Computed properties of CeLi2In (P4/mmm)

CeLi2In was derived from CeAu2In (Fm-3m) by replacing Au by Li, then rearranging the In and Ce atoms into a pattern of space group P4/mmm.

Method
Structure relaxed by r2SCAN in the program VASP. Also run on that structure: the hybrid HSE06 (VASP). Relaxed separately: PBEsol (VASP) and the machine-learned potential PET-OMat-S.

Computing times, on virtual CPUs of a shared Intel Xeon server
Method | k-points | One run
r2SCAN (VASP) | 13×13×4 | not given
r2SCAN (GPAW) | 13×13×4 | 84 s on 6 CPUs
PBEsol (VASP) | 13×13×4 | not given
MS0 (VASP) | 13×13×4 | not given
HSE06 (VASP) | 10×10×4 | not given
HSE03 (VASP) | 10×10×4 | not given
PET-OMat-S | n/a | under 1 s on 1 CPU
One run is the wall time to compute the 4-atom cell from scratch, at fixed geometry with those k-points, plus any analysis of its bands, orbitals and charges, which differs between methods. HSE06 (VASP) takes its exact exchange from every second k-point along each axis. HSE03 (VASP) takes its exact exchange from every second k-point along each axis.

HSE06 tends to make a metal's bands too wide and its moments too large, so a GGA is often nearer to measurement. The density of states is a broadened average over interpolated bands, and can be 20% or more from the value at the Fermi level itself. The k-mesh alone can make changes of about 3% in the density of states, so its trend here is hardly resolved.

Structure
The crystal is tetragonal (P4/mmm). Its primitive cell in fractional coordinates:
a, b, c = 3.028, 3.028, 9.178 Å; α, β, γ = 90°, 90°, 90°
In 0 0 0.5
Ce 0 0 0
Li 0.5 0.5 0.2911
Li 0.5 0.5 0.7089

Properties
Property | r2SCAN | HSE06 | PBEsol | PET-OMat-S
Formation energy (eV/atom) | −0.065 | n/a | −0.024 | −0.037
Volume per atom (Å³) | 21.03 | n/a | 20.30 | 22.28
Bulk modulus (GPa) | n/a | n/a | 33 | 24
Density of states at E_F (states/eV per atom) | 1.15 | 0.43 | 1.51 | n/a
Shear modulus (GPa) | n/a | n/a | 26 | 23
Debye temperature from elasticity (K) | n/a | n/a | 262 | 249
Highest phonon at Γ (cm⁻¹) | n/a | n/a | 347 | 320

It has no band gap in r2SCAN, and the states at the Fermi level are mainly Ce f. It has none in HSE06 or HSE03 either. In GPAW, r2SCAN gives a density of states at E_F of 1.34 states/eV per atom. GAM in the program VASP has no result, as it relaxes the parent to another structure.

Stability
At 0 K, PBEsol finds no imaginary vibration at the zone centre, though PET-OMat-S finds it unstable, with imaginary vibration in a supercell of 64 atoms (down to 84i cm⁻¹).